Computed properties of SnBi2Sb2Te7 (P-3m1)

The starting structure is that of GeBi4Te7 (P-3m1), with half of the Bi replaced by Sb and Ge replaced by Sn in one ordered arrangement.

Method
The geometry is from PBE+D3(BJ) (VASP, 450 eV cutoff) under symmetry constraints. Single-point runs followed with the hybrid HSE06@PBE (GPAW). Values from the machine-learned potential PET-OMat-S+D3(BJ) follow a separate relaxation.

Computing times, on virtual CPUs of a shared server
Method | k-points | One run
PBE+D3(BJ) (VASP) | 7×7×1 | not given
r2SCAN (VASP) | 7×7×1 | not given
HSE06@PBE (GPAW) | 4×4×1 | 2.6 min on 4 CPUs
PET-OMat-S+D3(BJ) | n/a | under 1 s on 1 CPU
One run is the wall time to compute the 12-atom cell from scratch, at fixed geometry with those k-points, plus any analysis of its bands, orbitals and charges, which differs between methods.

The HSE06@PBE k-mesh misses a band edge, which was reached by a step of 0.40 eV along the PBE+D3(BJ) bands. Spin-orbit coupling is left out of the properties listed below, though the crystal holds Bi and Te.

Structure
data_SnBi2Sb2Te7
_symmetry_space_group_name_H-M 'P-3m1'
_symmetry_Int_Tables_number 164
_cell_length_a 4.352
_cell_length_b 4.352
_cell_length_c 23.596
_cell_angle_alpha 90
_cell_angle_beta 90
_cell_angle_gamma 120
loop_
_atom_site_label
_atom_site_fract_x
_atom_site_fract_y
_atom_site_fract_z
Sn1 0 0 0
Sb1 0.6667 0.3333 0.4188
Te1 0.3333 0.6667 0.079
Te2 0 0 0.5
Te3 0 0 0.2404
Te4 0.3333 0.6667 0.3476
Bi1 0.6667 0.3333 0.1662

Properties
Property | PBE+D3(BJ) | HSE06@PBE | PET-OMat-S+D3(BJ)
Band gap (eV) | 0.12 | 0.29 | n/a
Formation energy (eV/atom) | −0.202 | n/a | −0.202
Volume per atom (Å³) | 32.26 | n/a | 32.48
Bulk modulus (GPa) | 41 | n/a | 35

The PBE+D3(BJ) gap is so narrow that the bands may be crossed or inverted.

Stability
At 0 K, PBE+D3(BJ) finds no imaginary vibration at the zone centre.